Relaxed structures: In2GaAl2As5

Films of In2GaAl2As5 with (100) faces were cut to different thicknesses. Each has the bulk's composition, and bare surfaces. Indices refer to the conventional cell of the ordered crystal (C2). On the tetragonal axes of the simpler crystal in which Al and In aren't told apart, (100) is of the type {100}. The in-plane lattice was held at the bulk's, and all atoms relaxed.

In2GaAl2As5 (C2), relaxed in r2SCAN (VASP):
{"group": "C2", "cell": {"a": 13.015, "b": 5.845, "c": 9.209, "beta": 134.72}, "sites": [["Al", "4c", 0.1041, 0.3003, 0.3067], ["As", "2a", 0, 0.5168, 0], ["As", "4c", 0.0851, 0.0501, 0.7821], ["As", "4c", 0.1939, 0.5655, 0.5842], ["Ga", "2b", 0, 0.8016, 0.5], ["In", "4c", 0.2003, 0.7998, 0.1043]]}

The (100) surface of In2GaAl2As5 (C2), 4.6 Å film, relaxed in r2SCAN (VASP):
10
Lattice="5.8448 0 0 0 9.2088 0 0 0 16.7011" pbc="T T F"
As 0 0.815 6.615
As 3.808 8.348 6.648
In 2.021 6.215 7.282
Al 5.087 6.948 8.253
Ga 1.878 0.022 8.351
Al 5.087 2.305 8.448
As 4.051 4.627 8.351
In 2.021 3.038 9.419
As 3.808 0.906 10.053
As 0 8.438 10.086

The (100) surface of In2GaAl2As5 (C2), 4.6 Å film, relaxed in PBEsol (VASP):
10
Lattice="5.8376 0 0 0 9.1996 0 0 0 16.7011" pbc="T T F"
As 5.817 0.738 6.625
As 3.764 8.349 6.619
In 2.023 6.219 7.464
Al 5.102 6.986 8.225
Ga 1.909 0.022 8.351
As 4.084 4.622 8.351
Al 5.102 2.258 8.476
In 2.023 3.025 9.237
As 3.764 0.895 10.082
As 5.817 8.506 10.076

The (100) surface of In2GaAl2As5 (C2), 9.2 Å film, relaxed in r2SCAN (VASP):
20
Lattice="5.8448 0 0 0 9.2088 0 0 0 21.3189" pbc="T T F"
In 2.875 5.225 6.513
As 5.478 0.353 6.786
As 3.584 7.954 7.422
Al 4.813 2.406 7.965
As 0.073 4.629 8.032
Ga 1.572 9.178 8.404
Al 4.69 6.545 9.169
As 2.844 1.911 9.272
In 1.476 3.968 10.222
As 0.358 8.112 10.298
As 3.281 5.768 11.021
In 4.398 0.703 11.097
As 5.767 2.761 12.047
Al 1.767 7.335 12.15
Ga 4.494 4.702 12.915
As 2.995 0.042 13.287
Al 1.89 2.265 13.354
As 0.662 5.926 13.897
As 2.556 4.318 14.533
In 5.798 8.655 14.806

The (100) surface of In2GaAl2As5 (C2), 9.2 Å film, relaxed in PBEsol (VASP):
20
Lattice="5.8376 0 0 0 9.1996 0 0 0 21.3189" pbc="T T F"
As 5.474 0.342 6.787
In 2.861 5.038 6.922
As 3.582 7.927 7.348
Al 4.826 2.381 8.011
As 0.087 4.617 8.084
Ga 1.586 9.137 8.369
Al 4.672 6.566 9.158
As 2.798 1.913 9.258
In 1.467 3.969 10.289
As 0.376 8.11 10.287
In 4.385 0.698 11.03
As 3.295 5.756 11.032
As 5.716 2.753 12.061
Al 1.753 7.3 12.161
Ga 4.505 4.729 12.95
As 3.005 0.049 13.235
Al 1.908 2.285 13.308
As 0.663 5.939 13.971
In 5.78 8.828 14.397
As 2.555 4.325 14.532

The (100) surface of In2GaAl2As5 (C2), 13.9 Å film, relaxed in r2SCAN (VASP):
30
Lattice="5.8448 0 0 0 9.2088 0 0 0 25.9368" pbc="T T F"
In 2.941 5.224 6.494
As 5.525 0.32 6.751
As 3.639 7.912 7.433
Al 4.862 2.402 7.901
As 0.07 4.646 8.041
Ga 1.636 9.148 8.352
As 2.912 1.897 9.207
Al 4.674 6.523 9.259
In 1.536 3.918 10.158
As 0.392 8.144 10.239
In 4.582 0.866 11.057
As 3.233 5.684 11.133
As 0.163 2.851 12.122
Al 1.709 7.348 12.115
As 2.982 0.045 12.968
Ga 4.558 4.649 12.968
Al 1.709 1.95 13.821
As 0.163 6.447 13.815
As 3.233 3.614 14.804
In 4.582 8.431 14.88
As 0.392 1.154 15.698
In 1.536 5.379 15.779
Al 4.674 2.775 16.678
As 2.912 7.401 16.73
Ga 1.636 0.15 17.585
As 0.07 4.652 17.896
Al 4.862 6.896 18.036
As 3.639 1.386 18.504
As 5.525 8.978 19.185
In 2.941 4.074 19.443

The (100) surface of In2GaAl2As5 (C2), 13.9 Å film, relaxed in PBEsol (VASP):
30
Lattice="5.8376 0 0 0 9.1996 0 0 0 25.9368" pbc="T T F"
As 5.519 0.308 6.758
In 2.924 5.078 6.82
As 3.637 7.893 7.389
Al 4.878 2.383 7.942
As 0.079 4.649 8.057
Ga 1.645 9.127 8.339
As 2.886 1.896 9.216
Al 4.66 6.538 9.26
In 1.528 3.927 10.181
As 0.401 8.148 10.24
In 4.573 0.862 11.036
As 3.235 5.682 11.14
As 0.148 2.843 12.116
Al 1.705 7.341 12.129
As 2.997 0.044 12.968
Ga 4.55 4.644 12.968
Al 1.705 1.948 13.808
As 0.148 6.445 13.821
As 3.235 3.606 14.796
In 4.573 8.427 14.9
As 0.401 1.141 15.697
In 1.528 5.362 15.756
Al 4.66 2.75 16.677
As 2.886 7.393 16.721
Ga 1.645 0.162 17.598
As 0.079 4.64 17.88
Al 4.878 6.905 17.995
As 3.637 1.396 18.548
In 2.924 4.211 19.117
As 5.519 8.98 19.179

The (100) surface of In2GaAl2As5 (C2), 18.5 Å film, relaxed in r2SCAN (VASP):
40
Lattice="5.8448 0 0 0 9.2088 0 0 0 30.5547" pbc="T T F"
In 2.919 5.184 6.517
As 5.542 0.315 6.725
As 3.656 7.897 7.406
Al 4.892 2.393 7.889
As 0.112 4.628 8.067
Ga 1.656 9.14 8.325
As 2.938 1.888 9.188
Al 4.7 6.518 9.237
In 1.577 3.894 10.188
As 0.403 8.151 10.215
In 4.579 0.861 11.059
As 3.274 5.687 11.121
As 0.192 2.809 12.143
Al 1.738 7.361 12.075
Ga 4.608 4.629 12.941
As 2.971 0.056 12.981
As 0.228 6.434 13.769
Al 1.677 1.928 13.916
As 3.236 3.648 14.754
In 4.628 8.379 14.808
In 1.706 5.546 15.746
As 0.314 1.068 15.8
Al 4.599 2.788 16.639
As 3.151 7.49 16.785
Ga 1.686 0.087 17.614
As 0.049 4.659 17.574
As 3.114 1.906 18.411
Al 4.661 6.564 18.48
As 0.351 8.237 19.434
In 1.657 3.855 19.496
As 3.325 5.774 20.339
In 4.499 0.822 20.366
Al 1.777 7.406 21.318
As 0.016 2.827 21.367
Ga 4.579 4.784 22.229
As 3.034 0.088 22.488
Al 1.97 2.323 22.666
As 0.733 6.027 23.149
As 2.62 4.401 23.829
In 5.841 8.741 24.038

The (100) surface of In2GaAl2As5 (C2), 18.5 Å film, relaxed in PBEsol (VASP):
40
Lattice="5.8376 0 0 0 9.1996 0 0 0 30.5547" pbc="T T F"
As 5.537 0.303 6.737
In 2.932 5.036 6.859
As 3.652 7.882 7.363
Al 4.909 2.373 7.933
As 0.121 4.628 8.095
Ga 1.662 9.122 8.32
As 2.909 1.893 9.196
Al 4.684 6.535 9.238
In 1.569 3.903 10.225
As 0.407 8.156 10.22
In 4.569 0.863 11.037
As 3.277 5.691 11.131
As 0.175 2.802 12.148
Al 1.732 7.355 12.09
Ga 4.599 4.629 12.944
As 2.976 0.067 12.973
As 0.223 6.424 13.784
Al 1.673 1.931 13.918
As 3.231 3.655 14.754
In 4.62 8.374 14.798
As 0.312 1.056 15.8
In 1.701 5.537 15.756
Al 4.592 2.78 16.636
As 3.142 7.487 16.77
Ga 1.68 0.082 17.611
As 0.057 4.644 17.582
As 3.094 1.909 18.407
Al 4.651 6.556 18.465
As 0.358 8.22 19.424
In 1.65 3.849 19.518
In 4.488 0.808 20.33
As 3.326 5.754 20.335
Al 1.765 7.375 21.316
As 5.827 2.818 21.359
Ga 4.581 4.788 22.235
As 3.04 0.083 22.46
Al 1.99 2.338 22.622
As 0.733 6.029 23.191
In 0.013 8.875 23.696
As 2.618 4.408 23.818
